Relaxed structures: TaNbO5

In TaNbO5, one O atom in 20 (next to 1 Nb and 1 Ta) was replaced by N, F or P. All runs used one cell of 28 atoms, in which the atoms and the lattice relaxed.

N substituting for O (next to 1 Nb and 1 Ta) in TaNbO5 (P21/m), 1 in 20, spin-polarized, relaxed in PBE:
28
Lattice="-3.9485 3.8498 0.0005 3.9485 3.8498 -0.0005 0.0019 -3.8498 -13.1466" pbc="T T T"
O 0.018 -0.948 -12.319
O 0.018 2.873 -12.319
Ta 0.145 -2.887 -11.803
Ta 0.156 0.962 -11.764
O -1.935 0.962 -11.748
O 2.03 0.962 -11.736
O 0.034 0.962 -9.858
N -3.87 0.962 -9.848
O -1.917 0.962 -7.968
O 2.044 0.962 -7.993
Nb 0.235 0.962 -7.945
Nb 0.224 4.812 -7.907
O 0.026 -0.942 -7.399
O 0.026 2.867 -7.399
O 0.019 0.962 -5.716
O -0.059 4.812 -5.679
Nb -0.233 -0.957 -5.197
O -2.024 2.847 -5.233
Nb -0.233 2.882 -5.197
O 1.924 2.928 -5.234
O -0.036 2.89 -3.291
O 3.912 2.884 -3.292
O -2.021 2.902 -1.351
Ta -0.171 2.891 -1.385
O 1.928 2.872 -1.352
Ta -0.171 6.733 -1.385
O -0.036 0.962 -0.888
O -0.006 4.812 -0.845

F substituting for O (next to 1 Nb and 1 Ta) in TaNbO5 (P21/m), 1 in 20, relaxed in PBE:
28
Lattice="-3.8795 3.8807 0.0034 3.8795 3.8807 -0.0034 0.0114 -3.8807 -13.2445" pbc="T T T"
O 0.005 -0.951 -12.392
O 0.005 2.892 -12.392
Ta -0.012 -2.911 -12.026
O 1.962 0.97 -11.853
O -1.956 0.97 -11.846
Ta -0.013 0.97 -11.843
F 0.008 -2.911 -9.968
O 0.013 0.97 -9.949
O -1.946 0.97 -8.033
Nb 0.093 0.97 -8.034
O 1.98 0.97 -8.037
Nb 0.085 4.851 -7.821
O 0.007 -0.946 -7.475
O 0.007 2.886 -7.475
O 0.014 4.851 -5.801
O -0.001 0.97 -5.749
Nb -0.052 -0.93 -5.227
O -1.947 2.915 -5.242
Nb -0.052 2.87 -5.227
O 1.933 2.906 -5.246
O -0.003 2.908 -3.298
O 3.877 2.913 -3.301
Ta 0.016 2.943 -1.405
Ta 0.016 6.758 -1.405
O -1.938 2.911 -1.336
O 1.942 2.91 -1.34
O -0.001 4.851 -0.878
O -0.002 0.97 -0.827

P substituting for O (next to 1 Nb and 1 Ta) in TaNbO5 (P21/m), 1 in 20, spin-polarized, relaxed in PBE:
28
Lattice="-3.9437 3.8358 0.0029 3.9437 3.8358 -0.0029 0.0093 -3.8358 -13.6613" pbc="T T T"
O 0.04 -0.91 -12.939
O 0.04 2.828 -12.939
Ta 0.219 -2.877 -12.573
O 2.037 0.959 -12.4
O -1.895 0.959 -12.317
Ta 0.202 0.959 -12.246
O 0.142 0.959 -10.291
P 3.797 0.959 -10.219
Nb 0.242 0.959 -8.333
O -1.889 0.959 -8.164
O 2.026 0.959 -8.155
Nb 0.272 4.795 -7.898
O 0.042 -0.867 -7.543
O 0.042 2.785 -7.543
O -0.155 4.795 -5.856
O 0.121 0.959 -5.681
O -2.025 2.726 -5.377
O 1.919 3.027 -5.38
Nb -0.236 -0.905 -5.324
Nb -0.236 2.823 -5.324
O -0.049 2.941 -3.412
O -0.049 6.648 -3.412
O 1.914 2.837 -1.466
O -2.03 2.917 -1.463
Ta -0.179 2.923 -1.515
Ta -0.179 6.667 -1.515
O -0.061 0.959 -1.001
O 0.004 4.795 -0.977
